Crystal record: Cd2Zn6S5Te3 (P3m1)

The starting structure is that of ZnS (P6_3mc), with 1/4 of the Zn replaced by Cd and 3/8 of the S replaced by Te in one ordered arrangement.

Structure relaxed by r2SCAN in the program VASP. Also run on that structure: the hybrid HSE06 (VASP). Relaxed separately: PBEsol (VASP).

Computing times, on virtual CPUs of a shared Intel Xeon server
Method | k-points | One run
r2SCAN (VASP) | 7×7×1 | not given
r2SCAN (GPAW) | 7×7×1 | 9.4 min on 8 CPUs
PBEsol (VASP) | 7×7×1 | not given
HSE06 (VASP) | 4×4×1 | not given
One run is the wall time to compute the 16-atom cell from scratch, at fixed geometry with those k-points, plus any analysis of its bands, orbitals and charges, which differs between methods.

Spin-orbit coupling is left out of the properties listed below, though the crystal holds Te. The formation energy's elemental references include the S8 molecule.

The crystal is trigonal, P3m1 (No. 156), with a = 4.075 Å, c = 26.982 Å. Its sites are S 1b (1/3, 2/3, 0.2231), 1a (0, 0, 0.3338), 1a (0, 0, 0.1119), 1b (1/3, 2/3, 0.7161), 1a (0, 0, 0.8449); Zn 1c (2/3, 1/3, 0.3582), 1b (1/3, 2/3, 0.1366), 1a (0, 0, 0.2474), 1c (2/3, 1/3, 0.8693), 1b (1/3, 2/3, 0.6302), 1a (0, 0, 0.4948); Cd 1a (0, 0, 0.0185), 1a (0, 0, 0.7504); Te 1c (2/3, 1/3, 0.4563), 1c (2/3, 1/3, 0.9669), 1a (0, 0, 0.5916).

Method | Band gap (eV) | Formation energy (eV/atom) | Volume per atom (Å³)
r2SCAN | 0.16 | −0.697 | 24.25
HSE06 | 0.63 | n/a | n/a
PBEsol | 0.00 | −0.535 | 23.73

The r2SCAN gap is so narrow that the bands may be crossed or inverted. LMBJ in the program VASP has no result, as it failed a test of convergence.

At 0 K, the machine-learned potential PET-MAD-S 1.6 finds no imaginary vibration in a supercell of 64 atoms.